Relaxed structures: Ti3Al

Biaxial strain was applied to Ti3Al in the (10-10) plane. Positive strain is tensile. The atoms and the rest of the lattice relaxed, so that the only stress is the imposed one.

Ti3Al (P63/mmc), relaxed in r2SCAN+D3(BJ)-ATM (our DFT code):
{"group": "P6_3/mmc", "cell": {"a": 5.721, "c": 4.612}, "sites": [["Al", "2c", "1/3", "2/3", 0.25], ["Ti", "6h", 0.1707, 0.3413, 0.75]]}

Ti3Al (P63/mmc), relaxed in r2SCAN-L (VASP):
{"group": "P6_3/mmc", "cell": {"a": 5.734, "c": 4.63}, "sites": [["Al", "2c", "1/3", "2/3", 0.25], ["Ti", "6h", 0.1707, 0.3415, 0.75]]}

Ti3Al (P63/mmc), relaxed in HSE06 (our DFT code):
{"group": "P6_3/mmc", "cell": {"a": 5.741, "c": 4.604}, "sites": [["Al", "2c", "1/3", "2/3", 0.25], ["Ti", "6h", 0.1704, 0.3407, 0.75]]}

Ti3Al (P63/mmc), relaxed in HISS (our DFT code):
{"group": "P6_3/mmc", "cell": {"a": 5.723, "c": 4.597}, "sites": [["Al", "2c", "1/3", "2/3", 0.25], ["Ti", "6h", 0.1711, 0.3421, 0.75]]}

Ti3Al (P63/mmc), -2.4% biaxial strain in the (10-10) plane, relaxed in r2SCAN (our DFT code):
{"group": "Cmcm", "cell": {"a": 5.608, "b": 10.156, "c": 4.519}, "sites": [["Al", "4c", 0, 0.3336, 0.75], ["Ti", "4c", 0, 0.1767, 0.25], ["Ti", "8g", 0.2479, 0.4177, 0.25]]}

Ti3Al (P63/mmc), -2.4% biaxial strain in the (10-10) plane, relaxed in PBEsol (our DFT code):
{"group": "Cmcm", "cell": {"a": 5.551, "b": 10.058, "c": 4.498}, "sites": [["Al", "4c", 0, 0.3337, 0.75], ["Ti", "4c", 0, 0.1765, 0.25], ["Ti", "8g", 0.2487, 0.418, 0.25]]}

Ti3Al (P63/mmc), -2.4% biaxial strain in the (10-10) plane, relaxed in r2SCAN+D3(BJ)-ATM (our DFT code):
{"group": "Cmcm", "cell": {"a": 5.582, "b": 10.111, "c": 4.503}, "sites": [["Al", "4c", 0, 0.3336, 0.75], ["Ti", "4c", 0, 0.1767, 0.25], ["Ti", "8g", 0.248, 0.4177, 0.25]]}

Ti3Al (P63/mmc), -2.4% biaxial strain in the (10-10) plane, relaxed in r2SCAN-L (VASP):
{"group": "Cmcm", "cell": {"a": 5.596, "b": 10.135, "c": 4.518}, "sites": [["Al", "4c", 0, 0.3335, 0.75], ["Ti", "4c", 0, 0.1766, 0.25], ["Ti", "8g", 0.2477, 0.4178, 0.25]]}

Ti3Al (P63/mmc), -2.4% biaxial strain in the (10-10) plane, relaxed in HSE06 (our DFT code):
{"group": "Cmcm", "cell": {"a": 5.603, "b": 10.141, "c": 4.494}, "sites": [["Al", "4c", 0, 0.3337, 0.75], ["Ti", "4c", 0, 0.1758, 0.25], ["Ti", "8g", 0.2476, 0.4174, 0.25]]}

Ti3Al (P63/mmc), -2.4% biaxial strain in the (10-10) plane, relaxed in HISS (our DFT code):
{"group": "Cmcm", "cell": {"a": 5.583, "b": 10.117, "c": 4.492}, "sites": [["Al", "4c", 0, 0.3334, 0.75], ["Ti", "4c", 0, 0.1765, 0.25], ["Ti", "8g", 0.2461, 0.4181, 0.25]]}

Ti3Al (P63/mmc), -1.2% biaxial strain in the (10-10) plane, relaxed in r2SCAN (our DFT code):
{"group": "Cmcm", "cell": {"a": 5.677, "b": 10.051, "c": 4.575}, "sites": [["Al", "4c", 0, 0.3335, 0.75], ["Ti", "4c", 0, 0.1739, 0.25], ["Ti", "8g", 0.246, 0.4161, 0.25]]}

Ti3Al (P63/mmc), -1.2% biaxial strain in the (10-10) plane, relaxed in PBEsol (our DFT code):
{"group": "Cmcm", "cell": {"a": 5.619, "b": 9.95, "c": 4.553}, "sites": [["Al", "4c", 0, 0.3335, 0.75], ["Ti", "4c", 0, 0.1734, 0.25], ["Ti", "8g", 0.2469, 0.4165, 0.25]]}

Ti3Al (P63/mmc), -1.2% biaxial strain in the (10-10) plane, relaxed in r2SCAN+D3(BJ)-ATM (our DFT code):
{"group": "Cmcm", "cell": {"a": 5.651, "b": 10.005, "c": 4.558}, "sites": [["Al", "4c", 0, 0.3335, 0.75], ["Ti", "4c", 0, 0.1739, 0.25], ["Ti", "8g", 0.246, 0.4161, 0.25]]}

Ti3Al (P63/mmc), -1.2% biaxial strain in the (10-10) plane, relaxed in r2SCAN-L (VASP):
{"group": "Cmcm", "cell": {"a": 5.665, "b": 10.023, "c": 4.573}, "sites": [["Al", "4c", 0, 0.3334, 0.75], ["Ti", "4c", 0, 0.1732, 0.25], ["Ti", "8g", 0.2456, 0.4159, 0.25]]}

Ti3Al (P63/mmc), -1.2% biaxial strain in the (10-10) plane, relaxed in HSE06 (our DFT code):
{"group": "Cmcm", "cell": {"a": 5.672, "b": 10.05, "c": 4.549}, "sites": [["Al", "4c", 0, 0.3335, 0.75], ["Ti", "4c", 0, 0.1729, 0.25], ["Ti", "8g", 0.246, 0.4162, 0.25]]}

Ti3Al (P63/mmc), -1.2% biaxial strain in the (10-10) plane, relaxed in HISS (our DFT code):
{"group": "Cmcm", "cell": {"a": 5.652, "b": 10.034, "c": 4.547}, "sites": [["Al", "4c", 0, 0.3335, 0.75], ["Ti", "4c", 0, 0.1744, 0.25], ["Ti", "8g", 0.2449, 0.4168, 0.25]]}

Ti3Al (P63/mmc), +1.2% biaxial strain in the (10-10) plane, relaxed in r2SCAN (our DFT code):
{"group": "Cmcm", "cell": {"a": 5.815, "b": 9.862, "c": 4.686}, "sites": [["Al", "4c", 0, 0.3331, 0.75], ["Ti", "4c", 0, 0.1674, 0.25], ["Ti", "8g", 0.242, 0.4134, 0.25]]}

Ti3Al (P63/mmc), +1.2% biaxial strain in the (10-10) plane, relaxed in PBEsol (our DFT code):
{"group": "Cmcm", "cell": {"a": 5.755, "b": 9.756, "c": 4.663}, "sites": [["Al", "4c", 0, 0.333, 0.75], ["Ti", "4c", 0, 0.1667, 0.25], ["Ti", "8g", 0.2429, 0.4138, 0.25]]}

Ti3Al (P63/mmc), +1.2% biaxial strain in the (10-10) plane, relaxed in r2SCAN+D3(BJ)-ATM (our DFT code):
{"group": "Cmcm", "cell": {"a": 5.788, "b": 9.818, "c": 4.669}, "sites": [["Al", "4c", 0, 0.3331, 0.75], ["Ti", "4c", 0, 0.1673, 0.25], ["Ti", "8g", 0.2419, 0.4135, 0.25]]}

Ti3Al (P63/mmc), +1.2% biaxial strain in the (10-10) plane, relaxed in r2SCAN-L (VASP):
{"group": "Cmcm", "cell": {"a": 5.803, "b": 9.844, "c": 4.684}, "sites": [["Al", "4c", 0, 0.3331, 0.75], ["Ti", "4c", 0, 0.1676, 0.25], ["Ti", "8g", 0.2422, 0.4137, 0.25]]}

Ti3Al (P63/mmc), +1.2% biaxial strain in the (10-10) plane, relaxed in HSE06 (our DFT code):
{"group": "Cmcm", "cell": {"a": 5.81, "b": 9.833, "c": 4.659}, "sites": [["Al", "4c", 0, 0.3331, 0.75], ["Ti", "4c", 0, 0.1679, 0.25], ["Ti", "8g", 0.242, 0.413, 0.25]]}

Ti3Al (P63/mmc), +1.2% biaxial strain in the (10-10) plane, relaxed in HISS (our DFT code):
{"group": "Cmcm", "cell": {"a": 5.789, "b": 9.813, "c": 4.658}, "sites": [["Al", "4c", 0, 0.3333, 0.75], ["Ti", "4c", 0, 0.1683, 0.25], ["Ti", "8g", 0.2421, 0.4129, 0.25]]}

Ti3Al (P63/mmc), +2.4% biaxial strain in the (10-10) plane, relaxed in r2SCAN (our DFT code):
{"group": "Cmcm", "cell": {"a": 5.884, "b": 9.783, "c": 4.742}, "sites": [["Al", "4c", 0, 0.3329, 0.75], ["Ti", "4c", 0, 0.1646, 0.25], ["Ti", "8g", 0.2401, 0.4126, 0.25]]}

Ti3Al (P63/mmc), +2.4% biaxial strain in the (10-10) plane, relaxed in PBEsol (our DFT code):
{"group": "Cmcm", "cell": {"a": 5.824, "b": 9.679, "c": 4.719}, "sites": [["Al", "4c", 0, 0.3327, 0.75], ["Ti", "4c", 0, 0.1638, 0.25], ["Ti", "8g", 0.2407, 0.413, 0.25]]}

Ti3Al (P63/mmc), +2.4% biaxial strain in the (10-10) plane, relaxed in r2SCAN+D3(BJ)-ATM (our DFT code):
{"group": "Cmcm", "cell": {"a": 5.857, "b": 9.738, "c": 4.724}, "sites": [["Al", "4c", 0, 0.3329, 0.75], ["Ti", "4c", 0, 0.1645, 0.25], ["Ti", "8g", 0.2402, 0.4125, 0.25]]}

Ti3Al (P63/mmc), +2.4% biaxial strain in the (10-10) plane, relaxed in r2SCAN-L (VASP):
{"group": "Cmcm", "cell": {"a": 5.872, "b": 9.763, "c": 4.74}, "sites": [["Al", "4c", 0, 0.3328, 0.75], ["Ti", "4c", 0, 0.1643, 0.25], ["Ti", "8g", 0.2403, 0.4127, 0.25]]}

Ti3Al (P63/mmc), +2.4% biaxial strain in the (10-10) plane, relaxed in HSE06 (our DFT code):
{"group": "Cmcm", "cell": {"a": 5.879, "b": 9.769, "c": 4.715}, "sites": [["Al", "4c", 0, 0.333, 0.75], ["Ti", "4c", 0, 0.1657, 0.25], ["Ti", "8g", 0.2411, 0.4122, 0.25]]}

Ti3Al (P63/mmc), +2.4% biaxial strain in the (10-10) plane, relaxed in HISS (our DFT code):
{"group": "Cmcm", "cell": {"a": 5.858, "b": 9.731, "c": 4.713}, "sites": [["Al", "4c", 0, 0.3331, 0.75], ["Ti", "4c", 0, 0.165, 0.25], ["Ti", "8g", 0.2388, 0.4125, 0.25]]}

Ti3Al (P63/mmc), +2.4% biaxial strain in the (10-10) plane, other dimensions held, relaxed in r2SCAN (our DFT code):
{"group": "Cmcm", "cell": {"a": 5.884, "b": 9.952, "c": 4.742}, "sites": [["Al", "4c", 0, 0.333, 0.75], ["Ti", "4c", 0, 0.1671, 0.25], ["Ti", "8g", 0.2416, 0.4134, 0.25]]}

Ti3Al (P63/mmc), +2.4% biaxial strain in the (10-10) plane, other dimensions held, relaxed in PBEsol (our DFT code):
{"group": "Cmcm", "cell": {"a": 5.824, "b": 9.85, "c": 4.719}, "sites": [["Al", "4c", 0, 0.3329, 0.75], ["Ti", "4c", 0, 0.1663, 0.25], ["Ti", "8g", 0.2423, 0.4138, 0.25]]}

Ti3Al (P63/mmc), +2.4% biaxial strain in the (10-10) plane, other dimensions held, relaxed in r2SCAN+D3(BJ)-ATM (our DFT code):
{"group": "Cmcm", "cell": {"a": 5.857, "b": 9.907, "c": 4.724}, "sites": [["Al", "4c", 0, 0.3331, 0.75], ["Ti", "4c", 0, 0.1671, 0.25], ["Ti", "8g", 0.2416, 0.4133, 0.25]]}

Ti3Al (P63/mmc), +2.4% biaxial strain in the (10-10) plane, other dimensions held, relaxed in r2SCAN-L (VASP):
{"group": "Cmcm", "cell": {"a": 5.872, "b": 9.932, "c": 4.74}, "sites": [["Al", "4c", 0, 0.3332, 0.75], ["Ti", "4c", 0, 0.1671, 0.25], ["Ti", "8g", 0.2419, 0.4133, 0.25]]}

Ti3Al (P63/mmc), +2.4% biaxial strain in the (10-10) plane, other dimensions held, relaxed in HSE06 (our DFT code):
{"group": "Cmcm", "cell": {"a": 5.879, "b": 9.943, "c": 4.715}, "sites": [["Al", "4c", 0, 0.3331, 0.75], ["Ti", "4c", 0, 0.1679, 0.25], ["Ti", "8g", 0.242, 0.413, 0.25]]}

Ti3Al (P63/mmc), +2.4% biaxial strain in the (10-10) plane, other dimensions held, relaxed in HISS (our DFT code):
{"group": "Cmcm", "cell": {"a": 5.858, "b": 9.908, "c": 4.713}, "sites": [["Al", "4c", 0, 0.3332, 0.75], ["Ti", "4c", 0, 0.1681, 0.25], ["Ti", "8g", 0.2418, 0.4128, 0.25]]}
